Relaxed structures: Sr2HfTiO6

Biaxial strain was applied to Sr2HfTiO6 in the (001) plane. Positive strain is tensile. The atoms and the rest of the lattice relaxed, so that the only stress is the imposed one.

Sr2HfTiO6 (P4/mmm), -0.8% biaxial strain in the (001) plane, relaxed in PBEsol (VASP):
{"group": "P4/mmm", "cell": {"a": 5.595, "c": 4.035}, "sites": [["Hf", "1a", 0, 0, 0], ["O", "1b", 0, 0, 0.5], ["O", "1d", 0.5, 0.5, 0.5], ["O", "4j", 0.2568, 0.2568, 0], ["Sr", "2e", 0, 0.5, 0.5], ["Ti", "1c", 0.5, 0.5, 0]]}

Sr2HfTiO6 (P4/mmm), -1.6% biaxial strain in the (001) plane, relaxed in PBEsol (VASP):
{"group": "P4/mmm", "cell": {"a": 5.55, "c": 4.052}, "sites": [["Hf", "1a", 0, 0, 0], ["O", "1b", 0, 0, 0.5], ["O", "1d", 0.5, 0.5, 0.5], ["O", "4j", 0.2569, 0.2569, 0], ["Sr", "2e", 0, 0.5, 0.5], ["Ti", "1c", 0.5, 0.5, 0]]}

Sr2HfTiO6 (P4/mmm), -2.4% biaxial strain in the (001) plane, relaxed in PBEsol (VASP):
{"group": "P4/mmm", "cell": {"a": 5.505, "c": 4.07}, "sites": [["Hf", "1a", 0, 0, 0], ["O", "1b", 0, 0, 0.5], ["O", "1d", 0.5, 0.5, 0.5], ["O", "4j", 0.2571, 0.2571, 0], ["Sr", "2e", 0, 0.5, 0.5], ["Ti", "1c", 0.5, 0.5, 0]]}

Sr2HfTiO6 (P4/mmm), -2.4% biaxial strain in the (001) plane, other dimensions held, relaxed in PBEsol (VASP):
{"group": "P4/mmm", "cell": {"a": 5.505, "c": 4.019}, "sites": [["Hf", "1a", 0, 0, 0], ["O", "1b", 0, 0, 0.5], ["O", "1d", 0.5, 0.5, 0.5], ["O", "4j", 0.257, 0.257, 0], ["Sr", "2e", 0, 0.5, 0.5], ["Ti", "1c", 0.5, 0.5, 0]]}
